Hexagonal Ta4Cr3WN8 from first principles

This crystal was built from TaWN2 (P-6m2; itself made from TaN by substitution) by replacing 75% of the W by Cr in an ordered pattern.

Method
The geometry is from PBEsol (VASP, 520 eV cutoff) under symmetry constraints. Single-point runs followed with MS2 (VASP). Values from the machine-learned potential PET-OMat-S follow a separate relaxation.

Computing times, on virtual CPUs of a shared server
Method | k-points | One run
PBEsol (VASP) | 6×6×6 | 3.8 min on 4 CPUs
MS2 (VASP) | 6×6×6 | 8 min on 6 CPUs
PET-OMat-S | n/a | under 1 s on 1 CPU
One run is the wall time to compute the 16-atom cell from scratch, at fixed geometry with those k-points, plus any analysis of its bands, orbitals and charges, which differs between methods.

The density of states is a broadened average over interpolated bands, and can be 20% or more from the value at the Fermi level itself. Bulk Ta4Cr3WN8 was computed with parallel spins. At its relaxed geometry under PBEsol, one antiparallel start ends within 15 meV per magnetic atom, so the true order is left open.

Properties
Property | PBEsol | PET-OMat-S | MS2
Formation energy (eV/atom) | −0.880 | −0.763 | n/a
Spin moment per atom (μB) | 0.18 | n/a | 0.25
Volume per atom (Å³) | 9.71 | 9.99 | n/a
Bulk modulus (GPa) | n/a | 274 | n/a
Density of states within 0.4 eV of E_F (states/eV per atom) | 0.50 | n/a | 0.26

It has no band gap in PBEsol, and the states at the Fermi level are mainly Cr d.

Stability
At 0 K, PET-OMat-S finds no imaginary vibration at the zone centre. Its PBEsol energy of mixing from TaWN2 and TaCrN2 in the P-6m2 structure is −21 meV/atom.

Structure
data_Ta4Cr3WN8
_symmetry_space_group_name_H-M 'P-6m2'
_symmetry_Int_Tables_number 187
_cell_length_a 5.709
_cell_length_b 5.709
_cell_length_c 5.503
_cell_angle_alpha 90
_cell_angle_beta 90
_cell_angle_gamma 120
loop_
_atom_site_label
_atom_site_fract_x
_atom_site_fract_y
_atom_site_fract_z
N1 0.1656 0.3313 0.238
N2 0.6667 0.3333 0.2426
Ta1 0.3357 0.1679 0.5
Ta2 0.3333 0.6667 0.5
Cr1 0.3274 0.1637 0
W1 0.3333 0.6667 0